Relaxed structures: W2Ti3C5

In W2Ti3C5, every Ti atom was replaced by Al, Zr or Hf. Each began in the structure of W2Ti3C5, and the atoms and the lattice relaxed within its symmetry.

W2Ti3C5 (R-3m), relaxed in r2SCAN (VASP):
{"group": "R-3m", "cell": {"a": 3.066, "c": 37.8}, "sites": [["C", "3b", 0, 0, 0.5], ["C", "6c", 0, 0, 0.0996], ["C", "6c", 0, 0, 0.3002], ["Ti", "3a", 0, 0, 0], ["Ti", "6c", 0, 0, 0.3995], ["W", "6c", 0, 0, 0.2012]]}

W2Ti3C5 (R-3m), relaxed in PBEsol (VASP):
{"group": "R-3m", "cell": {"a": 3.045, "c": 37.52}, "sites": [["C", "3b", 0, 0, 0.5], ["C", "6c", 0, 0, 0.0993], ["C", "6c", 0, 0, 0.3002], ["Ti", "3a", 0, 0, 0], ["Ti", "6c", 0, 0, 0.3994], ["W", "6c", 0, 0, 0.2012]]}

W2Al3C5 (R-3m), relaxed in PBEsol (VASP):
{"group": "R-3m", "cell": {"a": 3.008, "c": 38.011}, "sites": [["Al", "3a", 0, 0, 0], ["Al", "6c", 0, 0, 0.3965], ["C", "3b", 0, 0, 0.5], ["C", "6c", 0, 0, 0.1], ["C", "6c", 0, 0, 0.2999], ["W", "6c", 0, 0, 0.1996]]}

W2Zr3C5 (R-3m), relaxed in PBEsol (VASP):
{"group": "R-3m", "cell": {"a": 3.213, "c": 39.047}, "sites": [["C", "3b", 0, 0, 0.5], ["C", "6c", 0, 0, 0.1058], ["C", "6c", 0, 0, 0.298], ["W", "6c", 0, 0, 0.1969], ["Zr", "3a", 0, 0, 0], ["Zr", "6c", 0, 0, 0.403]]}

W2Hf3C5 (R-3m), relaxed in PBEsol (VASP):
{"group": "R-3m", "cell": {"a": 3.182, "c": 38.791}, "sites": [["C", "3b", 0, 0, 0.5], ["C", "6c", 0, 0, 0.1044], ["C", "6c", 0, 0, 0.2985], ["Hf", "3a", 0, 0, 0], ["Hf", "6c", 0, 0, 0.4023], ["W", "6c", 0, 0, 0.1979]]}

W2Hf3C5 (R-3m), held on the lattice of W2Ti3C5, relaxed in r2SCAN (VASP):
{"group": "R-3m", "cell": {"a": 3.066, "c": 37.8}, "sites": [["C", "3b", 0, 0, 0.5], ["C", "6c", 0, 0, 0.1036], ["C", "6c", 0, 0, 0.2987], ["Hf", "3a", 0, 0, 0], ["Hf", "6c", 0, 0, 0.402], ["W", "6c", 0, 0, 0.1986]]}

W2Hf3C5 (R-3m), held on the lattice of W2Ti3C5, relaxed in PBEsol (VASP):
{"group": "R-3m", "cell": {"a": 3.045, "c": 37.52}, "sites": [["C", "3b", 0, 0, 0.5], ["C", "6c", 0, 0, 0.1036], ["C", "6c", 0, 0, 0.2987], ["Hf", "3a", 0, 0, 0], ["Hf", "6c", 0, 0, 0.4021], ["W", "6c", 0, 0, 0.1985]]}
